Triclinic Al4SeS5 from first principles

Al4SeS5 was built from Al2Se3 (Cc) by replacing 83.3% of the Se by S in an ordered pattern.

Method
Structure relaxed by HSE06 in our DFT code. Relaxed separately: r2SCAN (our DFT code), the machine-learned potential PET-OMAD-S+D3(BJ) and r2SCAN+rVV10 (our DFT code).

Computing times, on virtual CPUs of a shared AMD EPYC server
Method | k-points | One run
HSE06 (our DFT code) | 3×3×2 | 55 s on 1 CPU
r2SCAN (our DFT code) | 5×5×4 | 76 s on 1 CPU
r2SCAN+rVV10 (our DFT code) | 5×5×4 | 52 s on 1 CPU
PBE0 (our DFT code) | 3×3×2 | 65 s on 1 CPU
PET-OMAD-S+D3(BJ) | n/a | under 1 s on 1 CPU
One run is the wall time to compute the 10-atom cell from scratch, at fixed geometry with those k-points, plus any analysis of its bands, orbitals and charges, which differs between methods. Semilocal runs correct the energies, forces and stresses of HSE06 (our DFT code) and PBE0 (our DFT code) for a coarse k-mesh, and a single run's time leaves them out.

The formation energy's elemental references include the S8 molecule. The HSE06 k-mesh is coarse, which can put its gap about 0.05 eV off.

Structure
The crystal is triclinic (P1). Its primitive cell in POSCAR format:
Al4SeS5
1.0
6.623 -0.0351 -0.0018
3.3083 5.6657 -0.0235
-3.2145 -1.8461 6.0612
Al S Se
4 5 1
Direct
0.9424 0.0737 0.0069
0.066 0.9491 0.5065
0.7718 0.5679 0.4949
0.5683 0.7648 0.9995
0.6474 0.4511 0.1166
0.1101 0.3007 0.6365
0.2959 0.1054 0.134
0.9356 0.8078 0.1267
0.7981 0.9478 0.627
0.4475 0.6149 0.6014

Stability
At 0 K, HSE06 finds no imaginary vibration at the zone centre.

Properties
Property | HSE06 | r2SCAN | PET-OMAD-S+D3(BJ) | r2SCAN+rVV10
Band gap (eV) | 3.98 | 3.42 | n/a | 3.32
Formation energy (eV/atom) | −1.166 | −1.224 | −1.063 | −1.257
Volume per atom (Å³) | 22.78 | 22.63 | 20.78 | 22.12
Bulk modulus (GPa) | n/a | n/a | 40 | n/a
Harmonic-mean electron mass (m_e) | n/a | 0.555 | n/a | n/a
Harmonic-mean hole mass (m_e) | n/a | 1.57 | n/a | 1.49

In HSE06 the gap is nearly direct. AM05 in the program VASP disagrees on the harmonic-mean electron mass, giving 0.300 m_e.